Sr4Cr6TeO16 (C2)

The starting structure is that of Sr4Al6SO16 (I-43m), with Al replaced by Cr, and S replaced by Te.

VASP relaxed the atoms and the lattice in PBE+U, with PBE PAW potentials (O, Cr_pv, Sr_sv, Te), a 520 eV cutoff, Gaussian smearing of 0.05 eV, U = 3.7 eV on Cr d and 3×3×3 k-points along the computed cell's own vectors. r2SCAN was run once at that geometry, with no U, from the same starting spins. Its potential for Cr has the 3p shell in the core. The spins are collinear and spin–orbit coupling is left out, so no moment has an orbital part. An atom's moment is the part within a sphere round it, so the atoms' moments needn't add up to the cell's. In a test, such moments on V to Ni lay typically 0.2 to 0.4 μB from measured ordered moments. In a test, a search of spin orders like the one below ended with antiparallel spins for three in four known antiferromagnets, and with parallel ones for seven in eight ferromagnets.

Computing times, on virtual CPUs of a shared Intel Xeon server
Method | k-points | Work | Runs | Total CPU time
PBE+U (VASP) | 3×3×3 | 1 cell of 27 atoms, relaxed | 27 | 19 h
r2SCAN (VASP) | 3×3×3 | 1 cell of 27 atoms, fixed geometry | 1 | 97 min
A total includes any relaxation, mostly from another method's geometry, and further runs for band edges, spin states, other properties or references, whose cells and meshes can differ.

A machine-learned potential finds that the relaxed structure, once disturbed, distorts and gains about 20 meV per atom or more. The atoms moved far, or the cell changed much in shape, as it relaxed. So its bonds may not be those of the starting structure. The PBE+U formation energy is against the pure elements, each relaxed by the same method but with no U on Cr. It includes the fitted corrections of Wang et al. (2021) that the Materials Project uses: −0.687 eV for each O and −1.999 eV for each Cr. In a test on known compounds, such values lay typically 0.05 eV per atom from measured enthalpies, and over 0.18 in one case of ten. It doesn't show whether the crystal is stable against other compounds.

Property | Method and value
Net spin moment of the 27-atom cell | PBE+U gives 0.00 μB, r2SCAN gives 0.00 μB
Formation energy | PBE+U gives −2.271 eV/atom
Volume | PBE+U gives 17.65 Å³ per atom

In PBE+U the state given has antiparallel spins that cancel, and a gap at the computed k-points. Its spins started with sizes of 4 μB on Cr. The crystal was first relaxed from a start with parallel spins, and two other patterns of signs were then tried at that geometry. The lower lay 67 meV per atom of Cr below the first state, so it was relaxed in its turn and is the one given. The first had parallel spins, with a net moment of 18.00 μB for this cell. An order that wasn't tried may lie lower. The relaxation kept the symmetry of the atoms and their starting spins. Any distortions of under 0.02 Å were then averaged out. The crystal started in the space group I-43m and ended in C2. That change may belong to this one state at 0 K, and need not be seen in a sample.

The crystal is monoclinic (C2). Its 27-atom cell in JSON:
{"lattice_angstrom": [[-4.9955, 5.0229, 4.8153], [4.9955, -5.0229, 4.8153], [4.9244, 4.9518, -4.8153]], "species": ["O", "O", "O", "O", "O", "O", "O", "O", "O", "O", "O", "O", "O", "O", "O", "O", "Cr", "Cr", "Cr", "Cr", "Cr", "Cr", "Sr", "Sr", "Sr", "Sr", "Te"], "fractional": [[0.0043, 0.6517, 0.3288], [0.6247, 0.3274, 0.3216], [0.0058, 0.3031, 0.6784], [0.7, 0.7003, 0.3666], [0.701, 0.3619, 0.6861], [0.3237, 0.0142, 0.6688], [0.3338, 0.3335, 0.6334], [0.6758, 0.0149, 0.3139], [0.6809, 0.3071, 0.9986], [0.3453, 0.6549, 0.3312], [0.3084, 0.6823, 0.0014], [0.7267, 0.8513, 0.8269], [0.1208, 0.9526, 0.8709], [0.0818, 0.25, 0.1291], [0.0244, 0.8998, 0.1731], [0.323, 0.6755, 0.6712], [0.253, 0.4979, 0.7561], [0.7651, 0.2651, 0.5], [0.5108, 0.2652, 0.755], [0.7418, 0.4969, 0.2439], [0.5101, 0.7557, 0.245], [0.2614, 0.7614, 0.5], [0.0078, 0.4675, 0.0132], [0.0139, 0.0004, 0.4871], [0.4543, 0.9946, 0.9868], [0.5133, 0.5268, 0.5129], [0.9878, 0.9878, 0.0]]}

Spin moments in μB, in the same order of atoms:
PBE+U: 0.00 −0.03 −0.03 0.00 −0.02 0.04 0.00 −0.02 0.00 0.04 0.00 0.00 0.00 0.00 0.00 0.00 2.81 2.86 −2.84 2.81 −2.84 −2.78 0.00 0.00 0.00 0.00 0.00
r2SCAN: −0.01 −0.01 −0.01 0.00 −0.02 0.02 0.00 −0.02 0.00 0.02 0.00 0.00 0.00 0.00 0.00 −0.01 2.68 2.75 −2.74 2.68 −2.74 −2.61 0.00 0.00 0.00 0.00 0.00